Relaxed structures: Ga3Al2As5

In Ga3Al2As5, one As atom in 15 (site 4 of 5) was replaced by Si, Te or Bi. All runs used one cell of 30 atoms, in which the atoms and the lattice relaxed.

Ga3Al2As5 (Cm), relaxed in PBE (GPAW):
{"group": "Cm", "cell": {"a": 7.05, "b": 4.072, "c": 16.759, "beta": 98.06}, "sites": [["Al", "2a", 0.0002, 0, 0.0005], ["Al", "2a", 0.2999, 0.5, 0.4002], ["As", "2a", 0.0502, 0.5, 0.65], ["As", "2a", 0.1495, 0, 0.449], ["As", "2a", 0.2503, 0.5, 0.2506], ["As", "2a", 0.3498, 0, 0.0492], ["As", "2a", 0.4502, 0.5, 0.8509], ["Ga", "2a", 0.0999, 0.5, 0.8002], ["Ga", "2a", 0.2, 0, 0.5997], ["Ga", "2a", 0.4, 0, 0.1998]]}

Si substituting for As (site 4 of 5) in Ga3Al2As5 (Cm), 1 in 15, relaxed in PBE (GPAW):
30
Lattice="-6.1065 -3.5256 -0.0015 6.1093 -3.5306 0.0007 2.0385 1.1769 16.5572" pbc="T T T"
As -2.033 -3.526 2.473
As 2.039 -3.529 2.474
As 0.001 0 2.471
Ga 0.002 -4.705 3.303
Ga -2.035 -1.175 3.306
Ga 2.036 -1.176 3.304
As 0.004 -4.706 5.799
As -2.031 -1.172 5.8
As 2.036 -1.174 5.799
Ga 0.002 -2.356 6.632
Ga 4.07 -2.351 6.633
Ga -4.067 -2.348 6.632
As -4.07 -2.35 9.126
As 0 -2.354 9.126
As 4.071 -2.353 9.127
Al -2.036 -3.528 9.949
Al 2.036 -3.53 9.949
Al -0.002 -0.001 9.95
As -2.031 -3.525 12.436
As 2.041 -3.527 12.436
Si 0.005 0.003 12.401
Ga 0.003 -4.767 13.216
Ga -1.98 -1.143 13.216
Ga 1.982 -1.145 13.217
As 0.007 -4.693 15.739
As -2.036 -1.175 15.738
As 2.049 -1.178 15.739
Al 4.083 -2.354 16.537
Al 0.005 -2.343 16.536
Al 2.034 1.174 16.534

Te substituting for As (site 4 of 5) in Ga3Al2As5 (Cm), 1 in 15, relaxed in PBE (GPAW):
30
Lattice="-6.1629 -3.5582 0.0182 6.1666 -3.5645 -0.0091 2.0172 1.1646 16.6825" pbc="T T T"
Al -2.059 -3.565 0.046
Al 2.05 -3.565 0.037
Al -0.004 -0.002 0.036
As -2.058 -3.56 2.519
As 2.055 -3.566 2.51
As -0.008 -0.005 2.509
Ga -0.001 -4.751 3.332
Ga -2.058 -1.188 3.338
Ga 2.052 -1.19 3.323
As -0.013 -4.763 5.835
As -2.065 -1.192 5.839
As 2.036 -1.194 5.826
Ga -4.115 -2.376 6.638
Ga -0.012 -2.39 6.628
Ga 4.091 -2.379 6.619
As -4.108 -2.372 9.169
As -0.014 -2.402 9.16
As 4.08 -2.376 9.15
Al -0.014 -0.008 9.819
Al -2.069 -3.569 9.976
Al 2.041 -3.571 9.966
As -2.085 -3.579 12.481
As 2.024 -3.581 12.472
Te -0.025 -0.015 12.525
Ga 2.197 -1.309 13.445
Ga -0.032 -4.566 13.454
Ga -2.253 -1.301 13.453
As -0.041 -4.768 15.935
As -2.102 -1.213 15.936
As 2.017 -1.216 15.925

Bi substituting for As (site 4 of 5) in Ga3Al2As5 (Cm), 1 in 15, relaxed in PBE (GPAW):
30
Lattice="-6.1494 -3.5503 0.0002 6.1504 -3.5521 -0.0001 2.0494 1.1832 16.7206" pbc="T T T"
Al 2.056 -3.555 0.029
Al -2.05 -3.544 0.03
Al -0.006 -0.004 0.022
As 2.058 -3.556 2.514
As -2.05 -3.542 2.514
As -0.008 -0.005 2.503
Ga 0 -4.739 3.332
Ga 2.046 -1.182 3.332
Ga -2.046 -1.181 3.354
As 0.001 -4.749 5.828
As -2.037 -1.176 5.844
As 2.038 -1.176 5.828
Ga -4.082 -2.357 6.657
Ga 0.003 -2.391 6.657
Ga 4.081 -2.354 6.657
As -4.077 -2.354 9.162
As 0 -2.396 9.162
As 4.075 -2.354 9.162
Al -0.002 -0.001 9.834
Al -2.051 -3.551 10.02
Al 2.05 -3.552 10.019
As -2.05 -3.55 12.532
As 2.051 -3.552 12.532
Bi 0.001 0.001 12.531
Ga 0 -4.581 13.454
Ga -2.182 -1.26 13.454
Ga 2.183 -1.262 13.453
As -0.001 -4.713 15.951
As -2.068 -1.194 15.952
As 2.068 -1.196 15.951
